Relaxed structures: FeCuN

In FeCuN at 12 GPa, every Fe atom was replaced by Al, V, Mn or Ni. Each began in the structure of FeCuN, and the atoms and the lattice relaxed at 12 GPa within its symmetry.

FeCuN (P4/nmm), at 12 GPa, spin-polarized, relaxed in r2SCAN-L (VASP) (doubtful):
{"group": "P4/nmm", "origin": 2, "cell": {"a": 2.734, "c": 7.565}, "sites": [["Cu", "2c", 0.25, 0.25, 0.8989], ["Fe", "2c", 0.25, 0.25, 0.3744], ["N", "2c", 0.25, 0.25, 0.6419]]}

FeCuN (P4/nmm), at 12 GPa, spin-polarized, relaxed in HISS (our DFT code) (doubtful):
{"group": "P4/nmm", "origin": 2, "cell": {"a": 2.861, "c": 7.458}, "sites": [["Cu", "2c", 0.25, 0.25, 0.9051], ["Fe", "2c", 0.25, 0.25, 0.3571], ["N", "2c", 0.25, 0.25, 0.6426]]}

AlCuN (P4/nmm), at 12 GPa, relaxed in r2SCAN (our DFT code):
{"group": "P4/nmm", "origin": 2, "cell": {"a": 2.726, "c": 7.594}, "sites": [["Al", "2c", 0.25, 0.25, 0.3617], ["Cu", "2c", 0.25, 0.25, 0.904], ["N", "2c", 0.25, 0.25, 0.6334]]}

AlCuN (P4/nmm), at 12 GPa, relaxed in PBEsol (our DFT code):
{"group": "P4/nmm", "origin": 2, "cell": {"a": 2.73, "c": 7.536}, "sites": [["Al", "2c", 0.25, 0.25, 0.3601], ["Cu", "2c", 0.25, 0.25, 0.9034], ["N", "2c", 0.25, 0.25, 0.6338]]}

AlCuN (P4/nmm), at 12 GPa, relaxed in r2SCAN-L (VASP):
{"group": "P4/nmm", "origin": 2, "cell": {"a": 2.725, "c": 7.652}, "sites": [["Al", "2c", 0.25, 0.25, 0.3626], ["Cu", "2c", 0.25, 0.25, 0.9026], ["N", "2c", 0.25, 0.25, 0.632]]}

AlCuN (P4/nmm), at 12 GPa, relaxed in HSE06 (our DFT code):
{"group": "P4/nmm", "origin": 2, "cell": {"a": 2.723, "c": 7.675}, "sites": [["Al", "2c", 0.25, 0.25, 0.3644], ["Cu", "2c", 0.25, 0.25, 0.9014], ["N", "2c", 0.25, 0.25, 0.6323]]}

VCuN (P4/nmm), at 12 GPa, relaxed in r2SCAN (our DFT code):
{"group": "P4/nmm", "origin": 2, "cell": {"a": 2.803, "c": 7.345}, "sites": [["Cu", "2c", 0.25, 0.25, 0.9077], ["N", "2c", 0.25, 0.25, 0.6452], ["V", "2c", 0.25, 0.25, 0.3731]]}

VCuN (P4/nmm), at 12 GPa, relaxed in PBEsol (our DFT code):
{"group": "P4/nmm", "origin": 2, "cell": {"a": 2.786, "c": 7.32}, "sites": [["Cu", "2c", 0.25, 0.25, 0.906], ["N", "2c", 0.25, 0.25, 0.6452], ["V", "2c", 0.25, 0.25, 0.3734]]}

VCuN (P4/nmm), at 12 GPa, relaxed in r2SCAN-L (VASP):
{"group": "P4/nmm", "origin": 2, "cell": {"a": 2.81, "c": 7.404}, "sites": [["Cu", "2c", 0.25, 0.25, 0.9071], ["N", "2c", 0.25, 0.25, 0.6446], ["V", "2c", 0.25, 0.25, 0.3733]]}

VCuN (P4/nmm), at 12 GPa, relaxed in HSE06 (our DFT code):
{"group": "P4/nmm", "origin": 2, "cell": {"a": 2.768, "c": 7.572}, "sites": [["Cu", "2c", 0.25, 0.25, 0.9024], ["N", "2c", 0.25, 0.25, 0.6427], ["V", "2c", 0.25, 0.25, 0.38]]}

MnCuN (P4/nmm), at 12 GPa, spin-polarized, relaxed in r2SCAN (our DFT code):
{"group": "P4/nmm", "origin": 2, "cell": {"a": 2.817, "c": 7.217}, "sites": [["Cu", "2c", 0.25, 0.25, 0.9078], ["Mn", "2c", 0.25, 0.25, 0.344], ["N", "2c", 0.25, 0.25, 0.6367]]}

MnCuN (P4/nmm), at 12 GPa, spin-polarized, relaxed in PBEsol (our DFT code):
{"group": "P4/nmm", "origin": 2, "cell": {"a": 2.758, "c": 7.226}, "sites": [["Cu", "2c", 0.25, 0.25, 0.9017], ["Mn", "2c", 0.25, 0.25, 0.3551], ["N", "2c", 0.25, 0.25, 0.6328]]}

MnCuN (P4/nmm), at 12 GPa, spin-polarized, relaxed in r2SCAN-L (VASP):
{"group": "P4/nmm", "origin": 2, "cell": {"a": 2.791, "c": 7.317}, "sites": [["Cu", "2c", 0.25, 0.25, 0.9037], ["Mn", "2c", 0.25, 0.25, 0.3555], ["N", "2c", 0.25, 0.25, 0.6342]]}

MnCuN (P4/nmm), at 12 GPa, spin-polarized, relaxed in HSE06 (our DFT code) (doubtful: it relaxed to a cell whose proportions differ from the given one's by over 8%):
{"group": "P4/nmm", "origin": 2, "cell": {"a": 2.789, "c": 7.741}, "sites": [["Cu", "2c", 0.25, 0.25, 0.9045], ["Mn", "2c", 0.25, 0.25, 0.3469], ["N", "2c", 0.25, 0.25, 0.6436]]}

NiCuN (P4/nmm), at 12 GPa, relaxed in r2SCAN (our DFT code):
{"group": "P4/nmm", "origin": 2, "cell": {"a": 2.725, "c": 7.29}, "sites": [["Cu", "2c", 0.25, 0.25, 0.8969], ["N", "2c", 0.25, 0.25, 0.6301], ["Ni", "2c", 0.25, 0.25, 0.3512]]}

NiCuN (P4/nmm), at 12 GPa, relaxed in PBEsol (our DFT code):
{"group": "P4/nmm", "origin": 2, "cell": {"a": 2.721, "c": 7.176}, "sites": [["Cu", "2c", 0.25, 0.25, 0.8962], ["N", "2c", 0.25, 0.25, 0.6263], ["Ni", "2c", 0.25, 0.25, 0.3462]]}

NiCuN (P4/nmm), at 12 GPa, relaxed in r2SCAN-L (VASP):
{"group": "P4/nmm", "origin": 2, "cell": {"a": 2.741, "c": 7.325}, "sites": [["Cu", "2c", 0.25, 0.25, 0.8969], ["N", "2c", 0.25, 0.25, 0.6292], ["Ni", "2c", 0.25, 0.25, 0.351]]}

NiCuN (P4/nmm), at 12 GPa, relaxed in HISS (our DFT code) (doubtful: it relaxed to a cell whose proportions differ from the given one's by over 8%):
{"group": "P4/nmm", "origin": 2, "cell": {"a": 2.661, "c": 7.826}, "sites": [["Cu", "2c", 0.25, 0.25, 0.8927], ["N", "2c", 0.25, 0.25, 0.6418], ["Ni", "2c", 0.25, 0.25, 0.3703]]}

NiCuN (P4/nmm), at 12 GPa, relaxed in HSE06 (our DFT code) (doubtful: it relaxed to a cell whose proportions differ from the given one's by over 8%):
{"group": "P4/nmm", "origin": 2, "cell": {"a": 2.673, "c": 7.801}, "sites": [["Cu", "2c", 0.25, 0.25, 0.8937], ["N", "2c", 0.25, 0.25, 0.6418], ["Ni", "2c", 0.25, 0.25, 0.3693]]}
